Relaxed structures: MgHfAgTl

In MgHfAgTl, every Hf atom was replaced by Sc, Ti or Zr. Each began in the structure of MgHfAgTl, and the atoms and the lattice relaxed within its symmetry.

MgTiAgTl (F-43m), held on the lattice of MgHfAgTl, spin-polarized, relaxed in PBE:
{"group": "F-43m", "cell": {"a": 6.952}, "sites": [["Ag", "4b", 0, 0, 0.5], ["Mg", "4c", 0.25, 0.25, 0.25], ["Ti", "4d", 0.25, 0.25, 0.75], ["Tl", "4a", 0, 0, 0]]}
